Relaxed structures: GaI2

In GaI2, one I atom in 16 (site 3 of 3) was replaced by Br or Te. All runs used one cell of 24 atoms, in which the atoms and the lattice relaxed.

GaI2 (Cm), relaxed in r2SCAN+rVV10:
{"group": "Cm", "cell": {"a": 8.332, "b": 10.112, "c": 7.058, "beta": 125.15}, "sites": [["Ga", "2a", 0.0025, 0, 0.9909], ["Ga", "2a", 0.4825, 0, 0.6629], ["I", "2a", 0.3678, 0, 0.1628], ["I", "2a", 0.4502, 0.5, 0.3131], ["I", "4b", 0.3184, 0.3, 0.7259]]}

GaI2 (Cm), relaxed in rVV10:
{"group": "Cm", "cell": {"a": 8.501, "b": 10.082, "c": 6.913, "beta": 125.29}, "sites": [["Ga", "2a", 0.0052, 0, 0.9781], ["Ga", "2a", 0.4947, 0, 0.7209], ["I", "2a", 0.3696, 0, 0.1659], ["I", "2a", 0.4442, 0.5, 0.3075], ["I", "4b", 0.313, 0.2956, 0.7046]]}

Br substituting for I (site 3 of 3) in GaI2 (Cm), 1 in 16, relaxed in r2SCAN+rVV10:
24
Lattice="0.1607 -10.2449 -0.5905 8.6789 -4.9343 4.6694 0.7595 0.6944 11.3481" pbc="T T T"
I 1.942 -9.859 1.043
I 4.802 -7.996 2.923
Ga 3.332 -5.179 3.24
I 4.968 -12.077 3.348
I 0.602 -2.809 3.607
Br 0.837 -6.718 4.012
Ga 4.542 -9.895 4.644
I 2.285 -10.023 5.819
I 6.356 -5.113 5.817
I 6.408 -9.569 6.354
I 2.27 -4.419 6.976
Ga 3.775 -9.934 8.573
Ga 7.843 -4.873 8.552
I 5.093 -2.54 8.936
I 1.073 -7.572 9.013
I 5.324 -6.619 9.366
Ga 9.083 -9.695 9.943
I 1.094 -1.416 9.936
Ga 4.847 -4.447 10.657
I 6.853 -9.966 11.145
I 2.61 -4.681 11.859
I 6.701 -4.061 12.369
Ga 8.268 -9.7 13.9
Ga 9.348 -4.202 15.956

Br substituting for I (site 3 of 3) in GaI2 (Cm), 1 in 16, relaxed in rVV10:
24
Lattice="0.2496 -10.2506 -0.5422 8.6607 -5.0354 4.6828 0.7153 0.6322 11.3792" pbc="T T T"
I 2.023 -9.88 1.101
I 4.874 -8.058 2.901
I 5.015 -12.209 3.385
Ga 3.459 -5.188 3.375
I 0.631 -2.83 3.601
Br 0.804 -6.823 3.999
Ga 4.53 -9.976 4.664
I 6.252 -5.219 5.834
I 2.242 -10.047 5.872
I 6.45 -9.637 6.404
I 2.278 -4.498 7.007
Ga 7.987 -4.853 8.686
Ga 3.981 -9.944 8.757
I 5.087 -2.636 8.903
I 1.143 -7.638 9.039
I 5.334 -6.767 9.389
I 1.071 -1.539 9.921
Ga 9.008 -9.857 9.964
Ga 4.772 -4.559 10.675
I 6.758 -10.092 11.219
I 2.505 -4.774 11.911
I 6.675 -4.152 12.419
Ga 8.401 -9.784 14.075
Ga 9.226 -4.398 15.972
